Relaxed structures: SrRu4Sb12

In SrRu4Sb12, one Sb atom in 24 was replaced by Ga, As or In. All runs used one cell of 34 atoms, in which the atoms and the lattice relaxed.

SrRu4Sb12 (Im-3), relaxed in r2SCAN:
{"group": "Im-3", "cell": {"a": 9.356}, "sites": [["Ru", "8c", 0.25, 0.25, 0.25], ["Sb", "24g", 0, 0.3432, 0.1587], ["Sr", "2a", 0, 0, 0]]}

SrRu4Sb12 (Im-3), relaxed in PBEsol:
{"group": "Im-3", "cell": {"a": 9.289}, "sites": [["Ru", "8c", 0.25, 0.25, 0.25], ["Sb", "24g", 0, 0.3426, 0.1593], ["Sr", "2a", 0, 0, 0]]}

SrRu4Sb12 (Im-3), relaxed in HSE06:
{"group": "Im-3", "cell": {"a": 9.29}, "sites": [["Ru", "8c", 0.25, 0.25, 0.25], ["Sb", "24g", 0, 0.3442, 0.1589], ["Sr", "2a", 0, 0, 0]]}

As substituting for Sb in SrRu4Sb12 (Im-3), 1 in 24, relaxed in r2SCAN:
34
Lattice="0 0 9.2993 -9.3367 -0.0052 0 -0.0052 -9.3407 0" pbc="T T T"
Sr -0.054 -9.277 0
Sb -6.016 -7.856 0
As -3.162 -7.857 0
Sb -6.139 -1.456 0
Sb -3.211 -1.388 0
Sb -9.33 -6.136 1.478
Sb -6.153 -4.666 1.457
Sb -3.186 -4.677 1.454
Sb -0.007 -3.202 1.476
Ru -2.346 -7.05 2.24
Ru -6.984 -7.01 2.315
Ru -7.013 -2.338 2.324
Ru -2.346 -2.339 2.317
Sb -7.86 -9.338 3.186
Sb -4.66 -7.889 3.168
Sb -4.677 -1.474 3.175
Sb -1.479 -0.012 3.183
Sb -7.898 -6.168 4.65
Sb -1.512 -6.198 4.65
Sr -4.697 -4.67 4.65
Sb -7.888 -3.196 4.65
Sb -1.487 -3.217 4.65
Sb -7.86 -9.338 6.114
Sb -4.66 -7.889 6.131
Sb -4.677 -1.474 6.125
Sb -1.479 -0.012 6.117
Ru -6.984 -7.01 6.985
Ru -7.013 -2.338 6.976
Ru -2.346 -2.339 6.982
Ru -2.346 -7.05 7.06
Sb -9.33 -6.136 7.821
Sb -6.153 -4.666 7.842
Sb -3.186 -4.677 7.846
Sb -0.007 -3.202 7.823

As substituting for Sb in SrRu4Sb12 (Im-3), 1 in 24, relaxed in PBEsol:
34
Lattice="0 0 9.2285 -9.2732 -0.0072 0 -0.0072 -9.2758 0" pbc="T T T"
Sr -0.049 -9.211 0
Sb -5.974 -7.796 0
As -3.132 -7.789 0
Sb -6.102 -1.453 0
Sb -3.183 -1.376 0
Sb -3.161 -4.646 1.449
Sb -9.268 -6.1 1.473
Sb -6.117 -4.635 1.452
Sb -0.008 -3.175 1.47
Ru -2.332 -7.004 2.219
Ru -6.939 -6.963 2.297
Ru -6.966 -2.323 2.306
Ru -2.331 -2.324 2.299
Sb -4.629 -7.831 3.138
Sb -4.646 -1.47 3.145
Sb -7.803 -9.274 3.156
Sb -1.473 -0.015 3.153
Sb -1.514 -6.167 4.614
Sb -7.843 -6.133 4.614
Sr -4.67 -4.638 4.614
Sb -7.833 -3.17 4.614
Sb -1.485 -3.194 4.614
Sb -7.803 -9.274 6.072
Sb -4.629 -7.831 6.09
Sb -4.646 -1.47 6.084
Sb -1.473 -0.015 6.075
Ru -6.939 -6.963 6.931
Ru -6.966 -2.323 6.922
Ru -2.331 -2.324 6.93
Ru -2.332 -7.004 7.01
Sb -9.268 -6.1 7.755
Sb -6.117 -4.635 7.777
Sb -3.161 -4.646 7.78
Sb -0.008 -3.175 7.758

As substituting for Sb in SrRu4Sb12 (Im-3), 1 in 24, relaxed in HSE06:
34
Lattice="0 0 9.2337 -9.2698 -0.0065 0 -0.0065 -9.2763 0" pbc="T T T"
Sr -0.054 -9.212 0
Sb -5.956 -7.798 0
As -3.163 -7.805 0
Sb -6.088 -1.449 0
Sb -3.2 -1.377 0
Sb -6.11 -4.633 1.436
Sb -3.162 -4.648 1.434
Sb -9.264 -6.085 1.471
Sb -0.009 -3.189 1.467
Ru -2.328 -7.002 2.229
Ru -6.933 -6.961 2.3
Ru -6.964 -2.322 2.307
Ru -2.33 -2.324 2.301
Sb -4.625 -7.847 3.144
Sb -7.801 -9.274 3.173
Sb -4.645 -1.456 3.151
Sb -1.471 -0.014 3.169
Sb -1.493 -6.157 4.617
Sb -7.853 -6.127 4.617
Sr -4.662 -4.639 4.617
Sb -7.843 -3.174 4.617
Sb -1.468 -3.195 4.617
Sb -7.801 -9.274 6.061
Sb -4.625 -7.847 6.089
Sb -4.645 -1.456 6.083
Sb -1.471 -0.014 6.065
Ru -6.933 -6.961 6.934
Ru -6.964 -2.322 6.927
Ru -2.33 -2.324 6.933
Ru -2.328 -7.002 7.005
Sb -9.264 -6.085 7.763
Sb -6.11 -4.633 7.797
Sb -3.162 -4.648 7.8
Sb -0.009 -3.189 7.767
